Relaxed structures: SnSi7C8

In SnSi7C8, every Sn atom was replaced by Ge, Zr, Nb or Hf. Each began in the structure of SnSi7C8, and the atoms and the lattice relaxed within its symmetry.

SnSi7C8 (P3m1), relaxed in LDA (VASP):
{"group": "P3m1", "cell": {"a": 3.125, "c": 20.529}, "sites": [["C", "1a", 0, 0, 0.1063], ["C", "1a", 0, 0, 0.5921], ["C", "1b", "1/3", "2/3", 0.349], ["C", "1b", "1/3", "2/3", 0.7136], ["C", "1b", "1/3", "2/3", 0.9548], ["C", "1c", "2/3", "1/3", 0.2268], ["C", "1c", "2/3", "1/3", 0.4704], ["C", "1c", "2/3", "1/3", 0.8357], ["Si", "1a", 0, 0, 0.5005], ["Si", "1b", "1/3", "2/3", 0.2571], ["Si", "1b", "1/3", "2/3", 0.622], ["Si", "1b", "1/3", "2/3", 0.8655], ["Si", "1c", "2/3", "1/3", 0.1352], ["Si", "1c", "2/3", "1/3", 0.3789], ["Si", "1c", "2/3", "1/3", 0.7439], ["Sn", "1a", 0, 0, 0.0003]]}

GeSi7C8 (P3m1), relaxed in LDA (VASP):
{"group": "P3m1", "cell": {"a": 3.085, "c": 20.18}, "sites": [["C", "1a", 0, 0, 0.0974], ["C", "1a", 0, 0, 0.5935], ["C", "1b", "1/3", "2/3", 0.3455], ["C", "1b", "1/3", "2/3", 0.7174], ["C", "1b", "1/3", "2/3", 0.965], ["C", "1c", "2/3", "1/3", 0.221], ["C", "1c", "2/3", "1/3", 0.4694], ["C", "1c", "2/3", "1/3", 0.842], ["Ge", "1a", 0, 0, 0.9997], ["Si", "1a", 0, 0, 0.5002], ["Si", "1b", "1/3", "2/3", 0.252], ["Si", "1b", "1/3", "2/3", 0.6242], ["Si", "1b", "1/3", "2/3", 0.8725], ["Si", "1c", "2/3", "1/3", 0.1277], ["Si", "1c", "2/3", "1/3", 0.3762], ["Si", "1c", "2/3", "1/3", 0.7484]]}

ZrSi7C8 (P3m1), unstable to distortion according to a learned potential, relaxed in LDA (VASP):
{"group": "P3m1", "cell": {"a": 3.111, "c": 20.722}, "sites": [["C", "1a", 0, 0, 0.1095], ["C", "1a", 0, 0, 0.5914], ["C", "1b", "1/3", "2/3", 0.3504], ["C", "1b", "1/3", "2/3", 0.7119], ["C", "1b", "1/3", "2/3", 0.9522], ["C", "1c", "2/3", "1/3", 0.2295], ["C", "1c", "2/3", "1/3", 0.4708], ["C", "1c", "2/3", "1/3", 0.833], ["Si", "1a", 0, 0, 0.5002], ["Si", "1b", "1/3", "2/3", 0.259], ["Si", "1b", "1/3", "2/3", 0.6208], ["Si", "1b", "1/3", "2/3", 0.8625], ["Si", "1c", "2/3", "1/3", 0.1379], ["Si", "1c", "2/3", "1/3", 0.3797], ["Si", "1c", "2/3", "1/3", 0.7416], ["Zr", "1a", 0, 0, 0.0018]]}

NbSi7C8 (P3m1), relaxed in LDA (VASP):
{"group": "P3m1", "cell": {"a": 3.091, "c": 20.593}, "sites": [["C", "1a", 0, 0, 0.1064], ["C", "1a", 0, 0, 0.5918], ["C", "1b", "1/3", "2/3", 0.3491], ["C", "1b", "1/3", "2/3", 0.7133], ["C", "1b", "1/3", "2/3", 0.956], ["C", "1c", "2/3", "1/3", 0.2273], ["C", "1c", "2/3", "1/3", 0.4704], ["C", "1c", "2/3", "1/3", 0.8352], ["Nb", "1a", 0, 0, 0.0024], ["Si", "1a", 0, 0, 0.5001], ["Si", "1b", "1/3", "2/3", 0.257], ["Si", "1b", "1/3", "2/3", 0.6215], ["Si", "1b", "1/3", "2/3", 0.8649], ["Si", "1c", "2/3", "1/3", 0.135], ["Si", "1c", "2/3", "1/3", 0.3786], ["Si", "1c", "2/3", "1/3", 0.7433]]}

HfSi7C8 (P3m1), unstable to distortion according to a learned potential, relaxed in LDA (VASP):
{"group": "P3m1", "cell": {"a": 3.11, "c": 20.654}, "sites": [["C", "1a", 0, 0, 0.108], ["C", "1a", 0, 0, 0.5916], ["C", "1b", "1/3", "2/3", 0.3498], ["C", "1b", "1/3", "2/3", 0.7126], ["C", "1b", "1/3", "2/3", 0.9537], ["C", "1c", "2/3", "1/3", 0.2285], ["C", "1c", "2/3", "1/3", 0.4706], ["C", "1c", "2/3", "1/3", 0.834], ["Hf", "1a", 0, 0, 0.0015], ["Si", "1a", 0, 0, 0.5002], ["Si", "1b", "1/3", "2/3", 0.2582], ["Si", "1b", "1/3", "2/3", 0.6212], ["Si", "1b", "1/3", "2/3", 0.8637], ["Si", "1c", "2/3", "1/3", 0.1366], ["Si", "1c", "2/3", "1/3", 0.3793], ["Si", "1c", "2/3", "1/3", 0.7424]]}
